Relaxed structures: MgScPd6

One point defect at a time was put into MgScPd6: Sc-on-Mg antisite; Mg-on-Sc antisite; Pd vacancy (next to 8 Pd and 4 Sc). The perfect cell has 32 atoms. Its lattice was held, and the atoms relaxed.

A neutral Sc-on-Mg antisite in MgScPd6 (P4/mmm), 32-atom cell, relaxed in r2SCAN:
{"group": "I4/mmm", "cell": {"a": 7.919, "c": 15.775}, "sites": [["Mg", "2b", 0, 0, 0.5], ["Mg", "4c", 0, 0.5, 0], ["Pd", "8f", 0.25, 0.25, 0.25], ["Pd", "8h", 0.249, 0.249, 0.5], ["Pd", "16n", 0, 0.2503, 0.3759], ["Pd", "16n", 0, 0.2506, 0.1247], ["Sc", "2a", 0, 0, 0], ["Sc", "4d", 0, 0.5, 0.25], ["Sc", "4e", 0, 0, 0.251]]}

A neutral Sc-on-Mg antisite in MgScPd6 (P4/mmm), 32-atom cell, relaxed in PBEsol:
{"group": "I4/mmm", "cell": {"a": 7.859, "c": 15.666}, "sites": [["Mg", "2b", 0, 0, 0.5], ["Mg", "4c", 0, 0.5, 0], ["Pd", "8f", 0.25, 0.25, 0.25], ["Pd", "8h", 0.2489, 0.2489, 0.5], ["Pd", "16n", 0, 0.2502, 0.3756], ["Pd", "16n", 0, 0.2503, 0.1247], ["Sc", "2a", 0, 0, 0], ["Sc", "4d", 0, 0.5, 0.25], ["Sc", "4e", 0, 0, 0.2509]]}

A neutral Mg-on-Sc antisite in MgScPd6 (P4/mmm), 32-atom cell, relaxed in r2SCAN:
{"group": "I4/mmm", "cell": {"a": 7.919, "c": 15.775}, "sites": [["Mg", "2a", 0, 0, 0], ["Mg", "4d", 0, 0.5, 0.25], ["Mg", "4e", 0, 0, 0.2499], ["Pd", "8f", 0.25, 0.25, 0.25], ["Pd", "8h", 0.2494, 0.2494, 0], ["Pd", "16n", 0, 0.2491, 0.1254], ["Pd", "16n", 0, 0.2494, 0.3743], ["Sc", "2b", 0, 0, 0.5], ["Sc", "4c", 0, 0.5, 0]]}

A neutral Mg-on-Sc antisite in MgScPd6 (P4/mmm), 32-atom cell, relaxed in PBEsol:
{"group": "I4/mmm", "cell": {"a": 7.859, "c": 15.666}, "sites": [["Mg", "2a", 0, 0, 0], ["Mg", "4d", 0, 0.5, 0.25], ["Mg", "4e", 0, 0, 0.25], ["Pd", "8f", 0.25, 0.25, 0.25], ["Pd", "8h", 0.2497, 0.2497, 0], ["Pd", "16n", 0, 0.2492, 0.1254], ["Pd", "16n", 0, 0.2495, 0.3745], ["Sc", "2b", 0, 0, 0.5], ["Sc", "4c", 0, 0.5, 0]]}

A neutral Pd vacancy (next to 8 Pd and 4 Sc) in MgScPd6 (P4/mmm), 32-atom cell, relaxed in r2SCAN:
{"group": "I4/mmm", "cell": {"a": 7.919, "c": 15.775}, "sites": [["Mg", "8f", 0.25, 0.25, 0.25], ["Pd", "2a", 0, 0, 0], ["Pd", "4c", 0, 0.5, 0], ["Pd", "4d", 0, 0.5, 0.25], ["Pd", "4e", 0, 0, 0.2491], ["Pd", "16n", 0, 0.246, 0.3757], ["Pd", "16n", 0, 0.2515, 0.1248], ["Sc", "8h", 0.2467, 0.2467, 0.5]]}

A neutral Pd vacancy (next to 8 Pd and 4 Sc) in MgScPd6 (P4/mmm), 32-atom cell, relaxed in PBEsol:
{"group": "I4/mmm", "cell": {"a": 7.859, "c": 15.666}, "sites": [["Mg", "8f", 0.25, 0.25, 0.25], ["Pd", "2a", 0, 0, 0], ["Pd", "4c", 0, 0.5, 0], ["Pd", "4d", 0, 0.5, 0.25], ["Pd", "4e", 0, 0, 0.2486], ["Pd", "16n", 0, 0.2462, 0.3751], ["Pd", "16n", 0, 0.2514, 0.1244], ["Sc", "8h", 0.2455, 0.2455, 0.5]]}
